Crystal record: Zr2Co21C6 (Fm-3m)

The starting structure is that of Zr2Ni21B6 (Fm-3m), with Ni replaced by Co, and B replaced by C.

Method
VASP relaxed the atoms and the lattice in PBE, with PBE PAW potentials (C, Co, Zr_sv), a 520 eV cutoff, Gaussian smearing of 0.1 eV and 5×5×5 k-points along the computed cell's own vectors. The spins are collinear and spin–orbit coupling is left out, so no moment has an orbital part. An atom's moment is the part within a sphere round it, so the atoms' moments needn't add up to the cell's. In a test, such moments on V to Ni lay typically 0.2 to 0.4 μB from measured ordered moments. In a test, a search of spin orders like the one below ended with antiparallel spins for three in four known antiferromagnets, and with parallel ones for seven in eight ferromagnets.

Computing times, on virtual CPUs of a shared Intel Xeon server
Method | k-points | Work | Runs | Total CPU time
PBE (VASP) | 5×5×5 | 1 cell of 29 atoms, relaxed | 4 | 10 h
A total includes any relaxation, mostly from another method's geometry, and further runs for band edges, spin states, other properties or references, whose cells and meshes can differ.

The PBE formation energy is against the pure elements, each relaxed by the same method, and has no fitted corrections. In a test on known compounds, such values lay typically 0.05 eV per atom from measured enthalpies, and over 0.18 in one case of ten. It doesn't show whether the crystal is stable against other compounds.

Results
Net spin moment of the 29-atom cell: PBE gives 17.99 μB
Formation energy: PBE gives −0.023 eV/atom
Volume: PBE gives 9.85 Å³ per atom

In PBE the state given has parallel spins, and no gap or one of under 0.1 eV. Its spins started with sizes of 2.5 μB on Co. The crystal was first relaxed from a start with parallel spins, and two other patterns of signs were then tried at that geometry. The first state is the one given. The nearest other had antiparallel spins that don't cancel, with a net moment of 0.95 μB for this cell, and lay 66 meV per atom of Co above it. An order that wasn't tried may lie lower. The relaxation kept the symmetry of the atoms and their starting spins. Any distortions of under 0.02 Å were then averaged out.

Structure
The crystal is cubic, Fm-3m (No. 225), with a = 10.453 Å. These and the sites are of the conventional cell, and the computed one has 29 atoms.

Element | Site | Position | Spin moment in PBE (μB)
C | 24e | 0, 0, 0.2761 | −0.02
Co | 4a | 0, 0, 0 | 1.57
Co | 32f | 0.1131, 0.1131, 0.3869 | 0.30
Co | 48h | 0, 0.1677, 0.1677 | 1.24
Zr | 8c | 1/4, 1/4, 1/4 | −0.16